Monoclinic KAgSiN2 from first principles

KAgSiN2 was built from KNaSiN2 (Cm; itself made from K2CN2 by substitution) by replacing Na by Ag.

VASP relaxed the cell in PBEsol, with PBE PAW potentials (N, Si, K_sv, Ag), a 520 eV cutoff, Gaussian smearing of 0.1 eV. That geometry also served for the hybrid HSE06@PBE (GPAW) and TPSS (VASP). A copy was also relaxed with the machine-learned potential PET-OMat-S.

Computing times, on virtual CPUs of a shared server
Method | k-points | One run
PBEsol (VASP) | 11×11×7 | not given
TPSS (VASP) | 11×11×7 | not given
HSE06@PBE (GPAW) | 4×4×3 | 2.4 min on 2 CPUs
PET-OMat-S | n/a | under 1 s on 1 CPU
One run is the wall time to compute the 5-atom cell from scratch, at fixed geometry with those k-points, plus any analysis of its bands, orbitals and charges, which differs between methods.

An atom moved by 1.3 Å as the cell relaxed, so its bonds may not be those that it was built with. A machine-learned potential finds that this structure, once disturbed, distorts and gains at least 454 meV per atom. The HSE06@PBE k-mesh misses a band edge, which was reached by a step of 0.18 eV along the PBEsol bands. In PBEsol, the conduction edge lies off the points of symmetry and was only roughly located, which at times puts the electron mass 10% or more off.

Property | Method and value
Band gap (eV) | PBEsol gives 0.81, HSE06@PBE gives 1.58, TPSS gives 0.90
Formation energy (eV/atom) | PBEsol gives 0.174, PET-OMat-S gives 0.187
Volume per atom (Å³) | PBEsol gives 17.75, PET-OMat-S gives 18.93
Harmonic-mean electron mass (m_e) | PBEsol gives 0.531

In PBEsol the gap is indirect; the valence edge is mainly N p and Ag d. In GPAW, PBEsol gives a formation energy of 0.217 eV/atom.

At 0 K, PET-OMat-S finds it unstable, with imaginary vibration at the zone centre (down to 173i cm⁻¹). In PBEsol it is unstable against its elements.

The crystal is monoclinic (Cm). Its primitive cell in extended XYZ format, in Å:
5
Lattice="2.7272 -2.6018 -0.3393 2.7272 2.6018 -0.3393 -2.4075 0 6.5526" pbc="T T T"
N 1.713 0 4.177
N 1.038 0 0.586
Ag 0.042 0 5.482
Si 2.854 0 5.37
K 3.493 0 2.007